Relaxed structures: Ti4TaAl5

One point defect at a time was put into Ti4TaAl5: Al vacancy (site 1 of 3); Ti-on-Al antisite (site 1 of 3); Ta-on-Ti antisite (next to 8 Al and 4 Ti). The perfect cell has 30 atoms. Its lattice was held, and the atoms relaxed.

A neutral Al vacancy (site 1 of 3) in Ti4TaAl5 (P2/m), 30-atom cell, relaxed in r2SCAN:
29
Lattice="6.9445 0 -0.0126 0 8.4501 0 -2.5066 0 8.2585" pbc="T T T"
Ta 3.452 4.225 0.005
Al 1.168 0 0.843
Al 1.132 2.808 0.834
Al 1.132 5.643 0.834
Ti 5.755 1.408 1.634
Ti 5.755 7.042 1.634
Ti 5.729 4.225 1.663
Al 3.41 0 2.451
Al 3.408 2.799 2.474
Al 3.408 5.651 2.474
Ti 1.068 1.403 3.324
Ti 1.08 4.225 3.298
Ti 1.068 7.047 3.324
Al 5.669 0 4.146
Al 5.684 2.81 4.117
Al 5.684 5.64 4.117
Ti 3.335 1.413 4.947
Ti 3.367 4.225 4.911
Ti 3.335 7.037 4.947
Al 1.018 0 5.774
Al 1.03 2.822 5.767
Al 1.03 5.628 5.767
Ti -1.303 1.42 6.629
Ti -1.3 4.225 6.587
Ti -1.303 7.03 6.629
Al 3.307 2.838 7.415
Al 3.307 5.612 7.415
Ta 0.998 1.412 8.213
Ta 0.998 7.038 8.213

A neutral Al vacancy (site 1 of 3) in Ti4TaAl5 (P2/m), 30-atom cell, relaxed in PBEsol:
29
Lattice="6.9071 0 -0.0105 0 8.4042 0 -2.4906 0 8.2122" pbc="T T T"
Ta 3.437 4.202 0.005
Al 1.148 0 0.831
Al 1.124 2.791 0.828
Al 1.124 5.614 0.828
Ti 5.723 1.4 1.625
Ti 5.723 7.005 1.625
Ti 5.7 4.202 1.654
Al 3.391 0 2.443
Al 3.39 2.784 2.466
Al 3.39 5.62 2.466
Ti 1.06 1.394 3.307
Ti 1.072 4.202 3.28
Ti 1.06 7.01 3.307
Al 5.64 0 4.121
Al 5.653 2.795 4.095
Al 5.653 5.609 4.095
Ti 3.32 1.404 4.924
Ti 3.35 4.202 4.891
Ti 3.32 7 4.924
Al 1.024 0 5.744
Al 1.027 2.805 5.733
Al 1.027 5.599 5.733
Ti -1.29 1.411 6.587
Ti -1.291 4.202 6.551
Ti -1.29 6.993 6.587
Al 3.297 2.81 7.376
Al 3.297 5.594 7.376
Ta 0.994 1.403 8.17
Ta 0.994 7.002 8.17

A neutral Ti-on-Al antisite (site 1 of 3) in Ti4TaAl5 (P2/m), 30-atom cell, relaxed in r2SCAN:
30
Lattice="6.9445 0 -0.0126 0 8.4501 0 -2.5066 0 8.2585" pbc="T T T"
Ta 3.46 4.225 0.001
Al 1.148 0 0.834
Al 1.131 2.817 0.828
Al 1.131 5.633 0.828
Ti 5.772 1.407 1.611
Ti 5.772 7.043 1.611
Ti 5.713 4.225 1.668
Al 3.408 0 2.471
Al 3.401 2.802 2.479
Al 3.401 5.649 2.479
Ti 1.069 1.413 3.319
Ti 1.066 4.225 3.299
Ti 1.069 7.037 3.319
Al 5.677 0 4.127
Al 5.682 2.801 4.111
Al 5.682 5.649 4.111
Ti 3.37 4.225 4.905
Ti 3.318 1.405 4.987
Ti 3.318 7.045 4.987
Al 1.027 0 5.771
Al 1.033 2.826 5.768
Al 1.033 5.624 5.768
Ti -1.317 1.422 6.62
Ti -1.287 4.225 6.583
Ti -1.317 7.028 6.62
Ti 3.332 0 7.4
Al 3.315 2.835 7.409
Al 3.315 5.615 7.409
Ta 1.004 1.413 8.239
Ta 1.004 7.037 8.239

A neutral Ti-on-Al antisite (site 1 of 3) in Ti4TaAl5 (P2/m), 30-atom cell, relaxed in PBEsol:
30
Lattice="6.9071 0 -0.0105 0 8.4042 0 -2.4906 0 8.2122" pbc="T T T"
Ta 3.446 4.202 0
Al 1.143 0 0.828
Al 1.127 2.805 0.825
Al 1.127 5.599 0.825
Ti 5.746 1.398 1.598
Ti 5.746 7.006 1.598
Ti 5.681 4.202 1.664
Al 3.393 0 2.461
Al 3.384 2.785 2.469
Al 3.384 5.62 2.469
Ti 1.062 1.403 3.303
Ti 1.057 4.202 3.284
Ti 1.062 7.001 3.303
Al 5.643 0 4.106
Al 5.651 2.784 4.09
Al 5.651 5.621 4.09
Ti 3.356 4.202 4.877
Ti 3.3 1.395 4.966
Ti 3.3 7.01 4.966
Al 1.018 0 5.737
Al 1.025 2.812 5.732
Al 1.025 5.592 5.732
Ti -1.278 4.202 6.543
Ti -1.311 1.415 6.585
Ti -1.311 6.989 6.585
Ti 3.316 0 7.362
Al 3.305 2.82 7.371
Al 3.305 5.584 7.371
Ta 1.006 1.404 8.189
Ta 1.006 7 8.189

A neutral Ta-on-Ti antisite (next to 8 Al and 4 Ti) in Ti4TaAl5 (P2/m), 30-atom cell, relaxed in r2SCAN:
30
Lattice="6.9445 0 -0.0126 0 8.4501 0 -2.5066 0 8.2585" pbc="T T T"
Al 1.133 0 0.829
Al 1.133 2.817 0.829
Al 1.133 5.633 0.837
Ti 5.746 1.408 1.644
Ti 5.746 4.223 1.641
Ti 5.746 7.044 1.641
Al 3.409 0 2.475
Al 3.409 2.817 2.475
Al 3.404 5.633 2.475
Ta 1.071 1.408 3.313
Ti 1.077 4.217 3.308
Ti 1.077 7.05 3.308
Al 5.683 2.818 4.118
Al -1.253 5.633 4.132
Al 5.683 8.448 4.118
Ti 3.352 1.408 4.942
Ti 3.358 4.222 4.942
Ti 3.358 7.045 4.942
Al 1.03 2.82 5.773
Al 1.03 5.633 5.765
Al 1.03 8.447 5.773
Ti -1.295 1.408 6.592
Ti -1.309 4.226 6.608
Ti -1.309 7.041 6.608
Al 3.311 0.005 7.413
Al 3.311 2.812 7.413
Al 3.309 5.633 7.412
Ta 0.967 1.408 8.25
Ta 0.97 4.225 8.247
Ta 0.97 7.041 8.247

A neutral Ta-on-Ti antisite (next to 8 Al and 4 Ti) in Ti4TaAl5 (P2/m), 30-atom cell, relaxed in PBEsol:
30
Lattice="6.9071 0 -0.0105 0 8.4042 0 -2.4906 0 8.2122" pbc="T T T"
Al 1.124 0 0.823
Al 1.124 2.802 0.823
Al 1.123 5.603 0.831
Ti 5.715 1.401 1.638
Ti 5.712 4.2 1.637
Ti 5.712 7.005 1.637
Al 3.391 0 2.464
Al 3.391 2.802 2.464
Al 3.385 5.603 2.465
Ta 1.063 1.401 3.297
Ti 1.068 4.195 3.292
Ti 1.068 7.011 3.292
Al 5.652 2.804 4.097
Al -1.247 5.603 4.108
Al 5.652 8.401 4.097
Ti 3.337 1.401 4.917
Ti 3.345 4.2 4.913
Ti 3.345 7.005 4.913
Al 1.028 2.807 5.74
Al 1.027 5.603 5.731
Al 1.028 8.399 5.74
Ti -1.284 1.401 6.553
Ti -1.296 4.203 6.566
Ti -1.296 7.002 6.566
Al 3.301 0.003 7.374
Al 3.301 2.798 7.374
Al 3.298 5.603 7.373
Ta 0.968 1.401 8.202
Ta 0.967 4.203 8.203
Ta 0.967 7.003 8.203
